CoNi2In (I-4m2)

This crystal was modelled from PtNi2Ga (I-4m2) by replacing Ga by In, then replacing Pt by Co.

How was it computed?
Structure relaxed by r2SCAN in the program VASP. Also run on that structure: optB86b-vdW+SOC (VASP). Relaxed separately: PBEsol (VASP).

Computing times, on virtual CPUs of a shared Intel Xeon server
Method | k-points | One run
r2SCAN (VASP) | 13×13×13 | not given
r2SCAN (GPAW) | 13×13×13 | 16 min on 8 CPUs
PBEsol (VASP) | 13×13×13 | not given
optB86b-vdW+SOC (VASP) | 13×13×13 | not given
r2SCAN+rVV10 (VASP) | 13×13×13 | not given
rMS-RPBEl (VASP) | 13×13×13 | not given
PBEsol+DMFT (w2dynamics) | 16×16×16 | not given
One run is the wall time to compute the 4-atom cell from scratch, at fixed geometry with those k-points, plus any analysis of its bands, orbitals and charges, which differs between methods. DMFT's k-points and times are for primitive cells, which can have fewer atoms, and one run covers its bands and all the iterations of its loop.

r2SCAN tends to overstate a metal's moments. The density of states is a broadened average over interpolated bands, and can be 20% or more from the value at the Fermi level itself. Bulk CoNi2In was computed with parallel spins. At its relaxed geometry under PBEsol, one antiparallel start ends about 25 meV per magnetic atom higher, and no other order was tried. That test may not hold for r2SCAN, which finds much larger moments.

Where are the atoms?
The crystal is tetragonal (I-4m2). Its primitive cell in POSCAR format:
CoNi2In
1.0
-1.8522 1.8522 3.7566
1.8522 -1.8522 3.7566
1.8522 1.8522 -3.7566
Ni In Co
2 1 1
Direct
0 0 0
0.25 0.75 0.5
0.75 0.25 0.5
0.5 0.5 0

What is known of its stability?
At 0 K, the machine-learned potential SevenNet-l3i5 finds it unstable, with imaginary vibration in a supercell of 32 atoms (down to 30i cm⁻¹). In r2SCAN it is unstable against its elements.

What does the calculation predict?
Formation energy (eV/atom): r2SCAN gives 0.085, PBEsol gives 0.046
Spin moment per atom (μB): r2SCAN gives 0.62, PBEsol gives 0.45, optB86b-vdW+SOC gives 0.47
Volume per atom (Å³): r2SCAN gives 12.89, PBEsol gives 12.50
Density of states at E_F (states/eV per atom): r2SCAN gives 1.24, PBEsol gives 1.27, optB86b-vdW+SOC gives 1.39

It has no band gap in r2SCAN, and the states at the Fermi level are mainly Ni d and Co d. In GPAW, r2SCAN gives a density of states at E_F of 0.85 states/eV per atom. Dynamical mean-field theory (PBEsol+DMFT in w2dynamics; U = 7.3 eV and J = 0.88 eV on Co d; U = 8.5 eV and J = 0.93 eV on Ni d) describes the paramagnet at 600 K. Such results depend on U and J. The paramagnet is a metal whose quasiparticles are damped, so its mass enhancement is rough. It has a mass enhancement of 3.1 and unscreened d moments of up to 1.2 μB.